Relaxed structures: La5As4Sb

In La5As4Sb, one As atom in 12 (site 1 of 2) was replaced by Ge or Te. All runs used one cell of 30 atoms, in which the atoms and the lattice relaxed.

La5As4Sb (Immm), relaxed in BEEF-vdW (VASP):
{"group": "Immm", "cell": {"a": 4.437, "b": 6.305, "c": 22.268}, "sites": [["As", "4j", 0, 0.5, 0.2025], ["As", "4j", 0, 0.5, 0.3992], ["La", "2a", 0, 0, 0], ["La", "4i", 0, 0, 0.199], ["La", "4i", 0, 0, 0.3936], ["Sb", "2d", 0, 0.5, 0]]}

La5As4Sb (Immm), relaxed in optB88-vdW (CP2K):
{"group": "Immm", "cell": {"a": 4.431, "b": 6.294, "c": 22.236}, "sites": [["As", "4j", 0, 0.5, 0.2025], ["As", "4j", 0, 0.5, 0.3994], ["La", "2a", 0, 0, 0], ["La", "4i", 0, 0, 0.199], ["La", "4i", 0, 0, 0.3936], ["Sb", "2d", 0, 0.5, 0]]}

Ge substituting for As (site 1 of 2) in La5As4Sb (Immm), 1 in 12, relaxed in r2SCAN (our DFT code):
30
Lattice="4.4287 6.2908 0 8.8525 -6.2873 0 -2.2143 -3.1454 -11.1174" pbc="T T T"
Sb 6.639 -6.288 -11.116
As 0.008 -3.146 -8.877
As 4.418 -3.143 -8.877
Ge 8.853 -3.143 -8.886
La 4.429 -6.267 -8.747
La -0.003 -0.021 -8.747
La 4.427 0.001 -8.749
La 2.213 -3.144 -6.69
La 6.635 -3.143 -6.683
La 2.219 3.145 -6.683
As 6.639 -6.288 -6.607
As 2.22 -0.006 -6.611
As 6.634 0.008 -6.611
As 4.427 -3.142 -4.498
As 8.853 -3.143 -4.489
As 4.427 3.144 -4.498
La 8.85 -6.281 -4.431
La 4.427 0.001 -4.429
La 8.856 -0.004 -4.431
La 6.642 -3.15 -2.363
La 11.065 -3.135 -2.363
La 6.641 3.147 -2.363
As 11.068 0.003 -2.252
As 2.215 -0.002 -2.242
As 6.639 0.004 -2.242
La 0.011 0.001 -0.02
La 4.427 0.001 -0.002
La 8.843 0.002 -0.02
Sb 4.429 3.146 0.001
Sb 8.854 3.148 0.001

Ge substituting for As (site 1 of 2) in La5As4Sb (Immm), 1 in 12, relaxed in PBEsol (our DFT code) (doubtful: it relaxed to a cell whose proportions differ from the given one's by over 8%):
30
Lattice="4.3588 6.1914 0 8.7124 -6.1878 0 -2.1794 -3.0957 -10.9482" pbc="T T T"
Sb 6.534 -6.188 -10.944
Sb 2.178 0.001 -10.947
Sb 6.536 0.001 -10.947
Ge 8.713 -3.093 -8.76
As 0.004 -3.095 -8.749
As 4.351 -3.094 -8.749
La 4.358 -6.158 -8.613
La -0.002 -0.031 -8.613
La 4.357 0.001 -8.615
La 2.178 -3.094 -6.587
La 6.523 -3.092 -6.574
La 2.191 3.095 -6.574
As 6.534 -6.188 -6.506
As 2.184 -0.004 -6.507
As 6.53 0.006 -6.507
La 8.71 -6.18 -4.364
As 4.358 -3.092 -4.435
As 8.713 -3.093 -4.429
La 4.357 0.001 -4.361
La 8.716 -0.005 -4.364
As 4.357 3.095 -4.435
La 6.538 -3.101 -2.327
La 10.889 -3.085 -2.327
La 6.536 3.097 -2.328
As 2.18 -0.001 -2.199
As 6.534 0.004 -2.199
As 10.893 0.003 -2.207
La 0.019 0.001 -0.028
La 4.357 0.001 -0.002
La 8.695 0.002 -0.028

Ge substituting for As (site 1 of 2) in La5As4Sb (Immm), 1 in 12, relaxed in BEEF-vdW (VASP):
30
Lattice="4.4403 6.3082 0 8.8774 -6.306 0 -2.2201 -3.1541 -11.1486" pbc="T T T"
Sb 6.658 -6.306 -11.146
Sb 2.22 0.001 -11.146
Sb 6.658 0.001 -11.146
As 0.005 -3.154 -8.907
As 4.433 -3.153 -8.907
Ge 8.878 -3.152 -8.919
La 4.443 -6.283 -8.769
La -0.005 -0.023 -8.769
La 4.439 0.001 -8.772
La 2.219 -3.153 -6.717
La 6.652 -3.153 -6.703
La 2.227 3.155 -6.703
As 6.658 -6.306 -6.621
As 2.225 -0.005 -6.626
As 6.653 0.007 -6.626
As 4.439 -3.151 -4.514
As 8.878 -3.152 -4.504
As 4.44 3.153 -4.514
La 8.877 -6.299 -4.438
La 4.439 0.001 -4.435
La 8.879 -0.005 -4.438
La 6.66 -3.158 -2.369
La 11.096 -3.146 -2.369
La 6.659 3.155 -2.369
As 11.098 0.002 -2.255
As 2.222 -0.002 -2.243
As 6.656 0.003 -2.243
La 0.011 0.002 -0.029
La 4.439 0.001 0
La 8.867 0 -0.029

Ge substituting for As (site 1 of 2) in La5As4Sb (Immm), 1 in 12, relaxed in optB88-vdW (CP2K):
30
Lattice="4.4329 6.2966 0 8.8644 -6.2956 0 -2.2165 -3.1483 -11.131" pbc="T T T"
Sb 2.216 -6.297 -11.13
Sb 6.648 -6.296 -11.128
Sb 2.216 0.001 -11.13
As 0.006 -3.151 -8.892
As 4.426 -3.145 -8.892
Ge 8.865 -3.147 -8.902
La 4.435 -6.263 -8.756
La -0.003 -0.033 -8.756
La 4.432 0 -8.758
La 2.216 -3.148 -6.697
La 6.636 -3.146 -6.683
La 2.229 3.147 -6.683
As 6.648 -6.296 -6.616
As 2.221 -0.005 -6.618
As 6.644 0.006 -6.618
As 4.432 -3.147 -4.505
As 8.865 -3.147 -4.5
As 4.433 3.147 -4.505
La 8.862 -6.289 -4.437
La 4.432 0 -4.435
La 8.867 -0.006 -4.437
La 6.651 -3.154 -2.368
La 11.078 -3.14 -2.368
La 6.649 3.149 -2.367
As 2.219 -0.001 -2.241
As 6.646 0.002 -2.241
As 11.081 0.001 -2.247
La 0.02 0 -0.028
La 4.432 0 -0.001
La 8.845 0 -0.028

Te substituting for As (site 1 of 2) in La5As4Sb (Immm), 1 in 12, relaxed in r2SCAN (our DFT code):
30
Lattice="4.437 6.3019 0 8.8801 -6.3062 0 -2.2185 -3.151 -11.1381" pbc="T T T"
Sb 6.661 -6.305 -11.127
Sb 2.212 0.002 -11.127
Sb 6.666 -0.005 -11.127
As -0.003 -3.178 -8.887
Te 8.879 -3.155 -8.917
As 4.444 -3.127 -8.887
La 4.443 -6.171 -8.766
La -0.002 -0.134 -8.766
La 4.439 -0.001 -8.772
La 2.221 -3.152 -6.687
As 6.661 -6.305 -6.63
La 6.582 -3.141 -6.61
As 2.215 0.002 -6.631
As 6.663 -0.004 -6.631
La 2.296 3.138 -6.61
As 4.422 -3.154 -4.488
As 8.879 -3.155 -4.511
As 4.456 3.151 -4.488
La 8.884 -6.295 -4.444
La 4.439 -0.001 -4.443
La 8.875 -0.014 -4.444
La 6.656 -3.167 -2.355
La 11.102 -3.142 -2.355
La 6.658 3.15 -2.354
As 2.242 0.001 -2.268
As 6.637 -0.003 -2.268
As 11.098 -0.004 -2.247
La 0.094 -0.004 -0.11
La 8.784 0.002 -0.11
La 4.439 -0.001 -0.01

Te substituting for As (site 1 of 2) in La5As4Sb (Immm), 1 in 12, relaxed in PBEsol (our DFT code) (doubtful: it relaxed to a cell whose proportions differ from the given one's by over 8%):
30
Lattice="4.37 6.2068 0 8.746 -6.211 0 -2.185 -3.1034 -10.9747" pbc="T T T"
Sb 6.56 -6.21 -10.964
Sb 2.177 0.002 -10.963
Sb 6.567 -0.005 -10.963
As -0.004 -3.133 -8.765
As 4.378 -3.077 -8.765
Te 8.745 -3.107 -8.792
La 4.376 -6.089 -8.636
La -0.002 -0.12 -8.636
La 4.372 -0.001 -8.643
La 2.187 -3.105 -6.592
As 6.56 -6.21 -6.528
La 6.488 -3.096 -6.523
As 2.181 0.002 -6.532
As 6.563 -0.005 -6.532
La 2.255 3.093 -6.523
As 4.352 -3.106 -4.423
As 8.745 -3.107 -4.449
La 0.004 0.008 -4.375
La 4.372 -0.001 -4.381
La 8.74 -0.01 -4.375
As 4.392 3.103 -4.423
La 6.555 -3.116 -2.324
La 10.935 -3.098 -2.324
La 6.557 3.102 -2.318
As 2.212 0 -2.231
As 6.532 -0.003 -2.231
As 10.93 -0.004 -2.205
La 0.088 -0.004 -0.099
La 8.656 0.001 -0.099
La 4.372 -0.001 -0.009

Te substituting for As (site 1 of 2) in La5As4Sb (Immm), 1 in 12, relaxed in BEEF-vdW (VASP):
30
Lattice="4.4491 6.32 0 8.9054 -6.325 0 -2.2246 -3.16 -11.1703" pbc="T T T"
Sb 6.68 -6.324 -11.157
Sb 2.218 0.001 -11.159
Sb 6.685 -0.004 -11.159
As -0.002 -3.191 -8.918
Te 8.904 -3.164 -8.947
As 4.456 -3.132 -8.918
La 4.453 -6.189 -8.788
La 0.001 -0.135 -8.788
La 4.452 -0.002 -8.798
La 2.227 -3.162 -6.709
As 6.68 -6.324 -6.646
La 6.597 -3.149 -6.635
As 2.222 0.001 -6.648
As 6.681 -0.004 -6.648
La 2.306 3.145 -6.635
As 4.432 -3.164 -4.5
As 8.904 -3.164 -4.526
La 4.452 -0.002 -4.455
As 4.471 3.16 -4.5
La 8.909 -6.314 -4.449
La 8.9 -0.014 -4.449
La 6.675 -3.174 -2.362
La 11.133 -3.154 -2.362
La 6.676 3.158 -2.358
As 2.252 0 -2.275
As 6.651 -0.004 -2.275
As 11.129 -0.004 -2.249
La 0.099 -0.005 -0.115
La 8.805 0.002 -0.115
La 4.452 -0.002 -0.013

Te substituting for As (site 1 of 2) in La5As4Sb (Immm), 1 in 12, relaxed in optB88-vdW (CP2K):
30
Lattice="4.4439 6.3115 0 8.8923 -6.3146 0 -2.222 -3.1557 -11.1595" pbc="T T T"
Sb 6.67 -6.314 -11.149
Sb 2.215 0.002 -11.148
Sb 6.676 -0.004 -11.148
As -0.003 -3.185 -8.909
Te 8.892 -3.158 -8.936
As 4.45 -3.128 -8.909
La 4.449 -6.18 -8.78
La -0.002 -0.133 -8.78
La 4.445 -0.001 -8.787
La 2.223 -3.157 -6.701
As 6.67 -6.314 -6.639
La 6.592 -3.146 -6.625
As 2.218 0.001 -6.643
As 6.673 -0.003 -6.643
La 2.299 3.144 -6.625
La 8.896 -6.305 -4.451
As 4.426 -3.157 -4.496
As 8.892 -3.158 -4.521
La 4.445 -0.001 -4.454
La 8.887 -0.012 -4.451
As 4.465 3.155 -4.496
La 6.665 -3.17 -2.363
La 11.118 -3.147 -2.363
La 6.667 3.155 -2.359
As 2.248 0 -2.27
As 6.643 -0.002 -2.27
As 11.114 -0.003 -2.247
La 0.095 -0.004 -0.11
La 8.796 0.002 -0.11
La 4.445 -0.001 -0.01
